Relaxed structures: Sr2ZrSnO6

Biaxial strain was applied to Sr2ZrSnO6 in the (001) plane. Positive strain is tensile. The atoms and the rest of the lattice relaxed, so that the only stress is the imposed one.

Sr2ZrSnO6 (I4/m), +0.75% biaxial strain in the (001) plane, relaxed in r2SCAN (VASP):
{"group": "I4/m", "cell": {"a": 5.785, "c": 8.24}, "sites": [["O", "4e", 0, 0, 0.2485], ["O", "8h", 0.1994, 0.7025, 0], ["Sn", "2a", 0, 0, 0], ["Sr", "4d", 0, 0.5, 0.25], ["Zr", "2b", 0, 0, 0.5]]}

Sr2ZrSnO6 (I4/m), +0.75% biaxial strain in the (001) plane, relaxed in PBEsol (GPAW):
{"group": "I4/m", "cell": {"a": 5.753, "c": 8.203}, "sites": [["O", "4e", 0, 0, 0.2491], ["O", "8h", 0.1978, 0.6996, 0], ["Sn", "2a", 0, 0, 0], ["Sr", "4d", 0, 0.5, 0.25], ["Zr", "2b", 0, 0, 0.5]]}

Sr2ZrSnO6 (I4/m), +1.5% biaxial strain in the (001) plane, relaxed in r2SCAN (VASP):
{"group": "I4/m", "cell": {"a": 5.829, "c": 8.206}, "sites": [["O", "4e", 0, 0, 0.2484], ["O", "8h", 0.2016, 0.7046, 0], ["Sn", "2a", 0, 0, 0], ["Sr", "4d", 0, 0.5, 0.25], ["Zr", "2b", 0, 0, 0.5]]}

Sr2ZrSnO6 (I4/m), +1.5% biaxial strain in the (001) plane, relaxed in PBEsol (GPAW):
{"group": "I4/m", "cell": {"a": 5.796, "c": 8.169}, "sites": [["O", "4e", 0, 0, 0.249], ["O", "8h", 0.1999, 0.7015, 0], ["Sn", "2a", 0, 0, 0], ["Sr", "4d", 0, 0.5, 0.25], ["Zr", "2b", 0, 0, 0.5]]}

Sr2ZrSnO6 (I4/m), +2.25% biaxial strain in the (001) plane, relaxed in r2SCAN (VASP):
{"group": "I4/m", "cell": {"a": 5.872, "c": 8.173}, "sites": [["O", "4e", 0, 0, 0.2483], ["O", "8h", 0.2037, 0.7064, 0], ["Sn", "2a", 0, 0, 0], ["Sr", "4d", 0, 0.5, 0.25], ["Zr", "2b", 0, 0, 0.5]]}

Sr2ZrSnO6 (I4/m), +2.25% biaxial strain in the (001) plane, relaxed in PBEsol (GPAW):
{"group": "I4/m", "cell": {"a": 5.838, "c": 8.136}, "sites": [["O", "4e", 0, 0, 0.2489], ["O", "8h", 0.2019, 0.7032, 0], ["Sn", "2a", 0, 0, 0], ["Sr", "4d", 0, 0.5, 0.25], ["Zr", "2b", 0, 0, 0.5]]}

Sr2ZrSnO6 (I4/m), +2.25% biaxial strain in the (001) plane, other dimensions held, relaxed in r2SCAN (VASP):
{"group": "I4/m", "cell": {"a": 5.872, "c": 8.277}, "sites": [["O", "4e", 0, 0, 0.2485], ["O", "8h", 0.2034, 0.7062, 0], ["Sn", "2a", 0, 0, 0], ["Sr", "4d", 0, 0.5, 0.25], ["Zr", "2b", 0, 0, 0.5]]}

Sr2ZrSnO6 (I4/m), +2.25% biaxial strain in the (001) plane, other dimensions held, relaxed in PBEsol (GPAW):
{"group": "I4/m", "cell": {"a": 5.838, "c": 8.24}, "sites": [["O", "4e", 0, 0, 0.2491], ["O", "8h", 0.2015, 0.7028, 0], ["Sn", "2a", 0, 0, 0], ["Sr", "4d", 0, 0.5, 0.25], ["Zr", "2b", 0, 0, 0.5]]}
